Computed properties of TaCrP2 (Imm2)

This crystal was derived from TaNbN2 (Imm2; itself made from NbN by substitution) by replacing N by P, then replacing Nb by Cr.

Method
VASP relaxed the cell in PBE, with PBE PAW potentials (P, Cr_pv, Ta_pv), a 500 eV cutoff, Gaussian smearing of 0.1 eV. A copy was also relaxed with the machine-learned potential PET-OMat-S.

Computing times, on virtual CPUs of a shared server
Method | k-points | One run
PBE (VASP) | 13×13×13 | 2.8 min on 8 CPUs
PET-OMat-S | n/a | under 1 s on 1 CPU
One run is the wall time to compute the 4-atom cell from scratch, at fixed geometry with those k-points, plus any analysis of its bands, orbitals and charges, which differs between methods.

The density of states is a broadened average over interpolated bands, and can be 20% or more from the value at the Fermi level itself. The formation energy's elemental references include orthorhombic P. The spins were started parallel, and another order may lie lower.

Structure
The crystal is orthorhombic (Imm2). Its primitive cell in JSON:
{"lattice_angstrom": [[-1.6224, 3.1834, 2.7795], [1.6224, -3.1834, 2.7795], [1.6224, 3.1834, -2.7795]], "species": ["P", "P", "Cr", "Ta"], "fractional": [[0.9091, 0.669, 0.2401], [0.4288, 0.669, 0.7599], [0.8362, 0.3362, 0.5], [0.3259, 0.3259, 0.0]]}

Properties
Property | PBE | PET-OMat-S
Formation energy (eV/atom) | −0.603 | −0.577
Spin moment per atom (μB) | 0.05 | n/a
Volume per atom (Å³) | 14.36 | 14.39
Bulk modulus (GPa) | n/a | 159
Density of states within 0.4 eV of E_F (states/eV per atom) | 0.59 | n/a

It has no band gap in PBE, and the states at the Fermi level are mainly Cr d and Ta d. With 17×17×17 k-points in place of 13×13×13, PBE gives a spin moment per atom of 0.00 μB.

Stability
At 0 K, PET-OMat-S finds no imaginary vibration in a supercell of 32 atoms.